Relaxed structures: Si7C

Shear strain was applied to Si7C between [100] and [001]. The strain is the decrease of the right angle between them, in hundredths of a radian. Indices refer to the conventional cell of the ordered crystal (Amm2). On the cubic axes of the simpler crystal in which C and Si aren't told apart, [001] is of the type <100> and [100] is of the type <110>. Only the atoms relaxed in the strained cells.

Si7C (Amm2), relaxed in SCAN+rVV10 (VASP):
{"group": "Amm2", "cell": {"a": 3.635, "b": 7.334, "c": 10.365}, "sites": [["C", "2a", 0, 0, 0.9978], ["Si", "2a", 0, 0, 0.4964], ["Si", "2b", 0.5, 0, 0.1045], ["Si", "2b", 0.5, 0, 0.625], ["Si", "4d", 0, 0.2221, 0.8875], ["Si", "4e", 0.5, 0.2497, 0.7507]]}

Si7C (Amm2), relaxed in HSEsol (our DFT code):
{"group": "Amm2", "cell": {"a": 3.618, "b": 7.32, "c": 10.346}, "sites": [["C", "2a", 0, 0, 0.999], ["Si", "2a", 0, 0, 0.495], ["Si", "2b", 0.5, 0, 0.1042], ["Si", "2b", 0.5, 0, 0.6244], ["Si", "4d", 0, 0.2203, 0.888], ["Si", "4e", 0.5, 0.2494, 0.7508]]}

Si7C (Amm2), relaxed in vdW-DF-cx (SIESTA):
{"group": "Amm2", "cell": {"a": 3.661, "b": 7.414, "c": 10.456}, "sites": [["C", "2a", 0, 0, 0.9991], ["Si", "2a", 0, 0, 0.4945], ["Si", "2b", 0.5, 0, 0.1038], ["Si", "2b", 0.5, 0, 0.625], ["Si", "4d", 0, 0.2204, 0.888], ["Si", "4e", 0.5, 0.2495, 0.2508]]}

Si7C (Amm2), +1.12% shear strain between [100] and [001], relaxed in r2SCAN (our DFT code):
{"group": "Cm", "cell": {"a": 10.4, "b": 7.363, "c": 3.647, "beta": 90.64}, "sites": [["C", "2a", 0.4981, 0.5, 0.0013], ["Si", "2a", 0.1048, 0, 0.4993], ["Si", "2a", 0.1246, 0.5, 0.5024], ["Si", "2a", 0.4957, 0, 0.9993], ["Si", "4b", 0.2509, 0.2506, 0.4982], ["Si", "4b", 0.3875, 0.2786, 0.0007]]}

Si7C (Amm2), +1.12% shear strain between [100] and [001], relaxed in PBEsol (our DFT code):
{"group": "Cm", "cell": {"a": 10.351, "b": 7.358, "c": 3.629, "beta": 90.64}, "sites": [["C", "2a", 0.4992, 0.5, 0.0008], ["Si", "2a", 0.1031, 0, 0.5], ["Si", "2a", 0.1252, 0.5, 0.5025], ["Si", "2a", 0.4942, 0, 0.9989], ["Si", "4b", 0.2507, 0.249, 0.498], ["Si", "4b", 0.3885, 0.2802, 0.0009]]}

Si7C (Amm2), +1.12% shear strain between [100] and [001], relaxed in SCAN+rVV10 (VASP):
{"group": "Cm", "cell": {"a": 10.366, "b": 7.332, "c": 3.636, "beta": 90.64}, "sites": [["C", "2a", 0.4978, 0.5, 0.0011], ["Si", "2a", 0.1045, 0, 0.4993], ["Si", "2a", 0.125, 0.5, 0.5025], ["Si", "2a", 0.4964, 0, 0.9994], ["Si", "4b", 0.2507, 0.2504, 0.4982], ["Si", "4b", 0.3875, 0.2779, 0.0007]]}

Si7C (Amm2), +1.12% shear strain between [100] and [001], relaxed in HSE06 (our DFT code):
{"group": "Cm", "cell": {"a": 10.392, "b": 7.346, "c": 3.639, "beta": 90.64}, "sites": [["C", "2a", 0.4986, 0.5, 0.0011], ["Si", "2a", 0.1046, 0, 0.4998], ["Si", "2a", 0.1242, 0.5, 0.5021], ["Si", "2a", 0.4955, 0, 0.9991], ["Si", "4b", 0.2509, 0.251, 0.4983], ["Si", "4b", 0.3877, 0.2793, 0.0007]]}

Si7C (Amm2), +1.12% shear strain between [100] and [001], relaxed in vdW-DF-cx (SIESTA):
{"group": "Cm", "cell": {"a": 10.457, "b": 7.413, "c": 3.661, "beta": 90.64}, "sites": [["C", "2a", 0.4991, 0.5, 0.0007], ["Si", "2a", 0.1037, 0, 0.5], ["Si", "2a", 0.1251, 0.5, 0.5029], ["Si", "2a", 0.4946, 0, 0.9995], ["Si", "4b", 0.2508, 0.2494, 0.4978], ["Si", "4b", 0.388, 0.2795, 0.0006]]}

Si7C (Amm2), +2.25% shear strain between [100] and [001], relaxed in r2SCAN (our DFT code):
{"group": "Cm", "cell": {"a": 10.401, "b": 7.363, "c": 3.647, "beta": 91.29}, "sites": [["C", "2a", 0.498, 0.5, 0.0029], ["Si", "2a", 0.1048, 0, 0.4988], ["Si", "2a", 0.1247, 0.5, 0.5037], ["Si", "2a", 0.4957, 0, 0.9976], ["Si", "4b", 0.2509, 0.2506, 0.4967], ["Si", "4b", 0.3876, 0.2786, 0.0018]]}

Si7C (Amm2), +2.25% shear strain between [100] and [001], relaxed in PBEsol (our DFT code):
{"group": "Cm", "cell": {"a": 10.352, "b": 7.358, "c": 3.629, "beta": 91.29}, "sites": [["C", "2a", 0.4992, 0.5, 0.0016], ["Si", "2a", 0.1032, 0, 0.5001], ["Si", "2a", 0.1251, 0.5, 0.5051], ["Si", "2a", 0.494, 0, 0.9979], ["Si", "4b", 0.2507, 0.2491, 0.496], ["Si", "4b", 0.3885, 0.2804, 0.0017]]}

Si7C (Amm2), +2.25% shear strain between [100] and [001], relaxed in SCAN+rVV10 (VASP):
{"group": "Cm", "cell": {"a": 10.367, "b": 7.332, "c": 3.636, "beta": 91.29}, "sites": [["C", "2a", 0.4978, 0.5, 0.0021], ["Si", "2a", 0.1046, 0, 0.4986], ["Si", "2a", 0.125, 0.5, 0.5052], ["Si", "2a", 0.4964, 0, 0.999], ["Si", "4b", 0.2507, 0.2504, 0.4962], ["Si", "4b", 0.3875, 0.2779, 0.0013]]}

Si7C (Amm2), +2.25% shear strain between [100] and [001], relaxed in HSE06 (our DFT code):
{"group": "Cm", "cell": {"a": 10.392, "b": 7.346, "c": 3.639, "beta": 91.29}, "sites": [["C", "2a", 0.4985, 0.5, 0.0022], ["Si", "2a", 0.1046, 0, 0.4995], ["Si", "2a", 0.1243, 0.5, 0.5042], ["Si", "2a", 0.4955, 0, 0.9982], ["Si", "4b", 0.2509, 0.251, 0.4965], ["Si", "4b", 0.3877, 0.2793, 0.0014]]}

Si7C (Amm2), +2.25% shear strain between [100] and [001], relaxed in vdW-DF-cx (SIESTA):
{"group": "Cm", "cell": {"a": 10.457, "b": 7.413, "c": 3.662, "beta": 91.29}, "sites": [["C", "2a", 0.499, 0.5, 0.0019], ["Si", "2a", 0.1036, 0, 0.5006], ["Si", "2a", 0.1253, 0.5, 0.5052], ["Si", "2a", 0.4947, 0, 0.9982], ["Si", "4b", 0.2507, 0.2493, 0.4958], ["Si", "4b", 0.388, 0.2795, 0.0013]]}

Si7C (Amm2), +3.38% shear strain between [100] and [001], relaxed in r2SCAN (our DFT code):
{"group": "Cm", "cell": {"a": 10.401, "b": 7.363, "c": 3.648, "beta": 91.94}, "sites": [["C", "2a", 0.498, 0.5, 0.0043], ["Si", "2a", 0.1049, 0, 0.4981], ["Si", "2a", 0.1247, 0.5, 0.506], ["Si", "2a", 0.4957, 0, 0.9967], ["Si", "4b", 0.2508, 0.2506, 0.495], ["Si", "4b", 0.3876, 0.2786, 0.0025]]}

Si7C (Amm2), +3.38% shear strain between [100] and [001], relaxed in PBEsol (our DFT code):
{"group": "Cm", "cell": {"a": 10.353, "b": 7.358, "c": 3.629, "beta": 91.94}, "sites": [["C", "2a", 0.499, 0.5, 0.0022], ["Si", "2a", 0.1031, 0, 0.5001], ["Si", "2a", 0.1254, 0.5, 0.508], ["Si", "2a", 0.4942, 0, 0.9971], ["Si", "4b", 0.2507, 0.2489, 0.4939], ["Si", "4b", 0.3885, 0.2803, 0.0024]]}

Si7C (Amm2), +3.38% shear strain between [100] and [001], relaxed in SCAN+rVV10 (VASP):
{"group": "Cm", "cell": {"a": 10.368, "b": 7.332, "c": 3.636, "beta": 91.94}, "sites": [["C", "2a", 0.4977, 0.5, 0.0035], ["Si", "2a", 0.1047, 0, 0.4981], ["Si", "2a", 0.125, 0.5, 0.5071], ["Si", "2a", 0.4964, 0, 0.9977], ["Si", "4b", 0.2506, 0.2504, 0.4946], ["Si", "4b", 0.3875, 0.2779, 0.0022]]}

Si7C (Amm2), +3.38% shear strain between [100] and [001], relaxed in HSE06 (our DFT code):
{"group": "Cm", "cell": {"a": 10.393, "b": 7.346, "c": 3.64, "beta": 91.94}, "sites": [["C", "2a", 0.4984, 0.5, 0.0033], ["Si", "2a", 0.1047, 0, 0.4992], ["Si", "2a", 0.1244, 0.5, 0.5063], ["Si", "2a", 0.4955, 0, 0.9973], ["Si", "4b", 0.2508, 0.251, 0.4948], ["Si", "4b", 0.3877, 0.2793, 0.0022]]}

Si7C (Amm2), +3.38% shear strain between [100] and [001], relaxed in HSEsol (our DFT code):
{"group": "Cm", "cell": {"a": 10.348, "b": 7.318, "c": 3.619, "beta": 91.94}, "sites": [["C", "2a", 0.4988, 0.5, 0.0027], ["Si", "2a", 0.1042, 0, 0.5], ["Si", "2a", 0.1246, 0.5, 0.5067], ["Si", "2a", 0.495, 0, 0.9972], ["Si", "4b", 0.2507, 0.2505, 0.4945], ["Si", "4b", 0.388, 0.2797, 0.0021]]}

Si7C (Amm2), +3.38% shear strain between [100] and [001], relaxed in vdW-DF-cx (SIESTA):
{"group": "Cm", "cell": {"a": 10.458, "b": 7.413, "c": 3.662, "beta": 91.94}, "sites": [["C", "2a", 0.4988, 0.5, 0.003], ["Si", "2a", 0.1036, 0, 0.5012], ["Si", "2a", 0.1254, 0.5, 0.5068], ["Si", "2a", 0.4948, 0, 0.9964], ["Si", "4b", 0.2507, 0.2491, 0.494], ["Si", "4b", 0.388, 0.2794, 0.0023]]}
